Relaxed structures: Si3N4

The amount of Rh in Si3N4 was varied, by putting it in place of one Si atom (4-fold site) in cells of 56 and 14 atoms. In each cell the atoms and the lattice relaxed.

Rh substituting for Si (4-fold site) in Si3N4 (Fd-3m), 4.17% Rh, spin-polarized, relaxed in r2SCAN:
{"group": "P-43m", "cell": {"a": 7.774}, "sites": [["N", "4e", 0.1175, 0.1175, 0.1175], ["N", "4e", 0.3552, 0.3552, 0.6448], ["N", "12i", 0.1184, 0.3829, 0.3829], ["N", "12i", 0.1301, 0.1301, 0.6335], ["Rh", "1b", 0.5, 0.5, 0.5], ["Si", "3d", 0, 0, 0.5], ["Si", "4e", 0.1243, 0.1243, 0.8757], ["Si", "4e", 0.2504, 0.2504, 0.2504], ["Si", "12i", 0.1215, 0.373, 0.627]]}

Rh substituting for Si (4-fold site) in Si3N4 (Fd-3m), 4.17% Rh, spin-polarized, relaxed in PBEsol:
{"group": "P-43m", "cell": {"a": 7.785}, "sites": [["N", "4e", 0.1176, 0.1176, 0.1176], ["N", "4e", 0.3561, 0.3561, 0.6439], ["N", "12i", 0.1183, 0.3829, 0.3829], ["N", "12i", 0.1303, 0.1303, 0.6335], ["Rh", "1b", 0.5, 0.5, 0.5], ["Si", "3d", 0, 0, 0.5], ["Si", "4e", 0.1244, 0.1244, 0.8756], ["Si", "4e", 0.2505, 0.2505, 0.2505], ["Si", "12i", 0.1216, 0.3732, 0.6268]]}

Rh substituting for Si (4-fold site) in Si3N4 (Fd-3m), 16.7% Rh, spin-polarized, relaxed in r2SCAN:
{"group": "F-43m", "cell": {"a": 7.902}, "sites": [["N", "16e", 0.109, 0.109, 0.109], ["N", "16e", 0.1327, 0.1327, 0.6327], ["Rh", "4c", 0.25, 0.25, 0.25], ["Si", "4b", 0, 0, 0.5], ["Si", "16e", 0.1253, 0.1253, 0.8747]]}

Rh substituting for Si (4-fold site) in Si3N4 (Fd-3m), 16.7% Rh, spin-polarized, relaxed in PBEsol:
{"group": "F-43m", "cell": {"a": 7.903}, "sites": [["N", "16e", 0.1096, 0.1096, 0.1096], ["N", "16e", 0.1327, 0.1327, 0.6327], ["Rh", "4c", 0.25, 0.25, 0.25], ["Si", "4b", 0, 0, 0.5], ["Si", "16e", 0.1254, 0.1254, 0.8746]]}
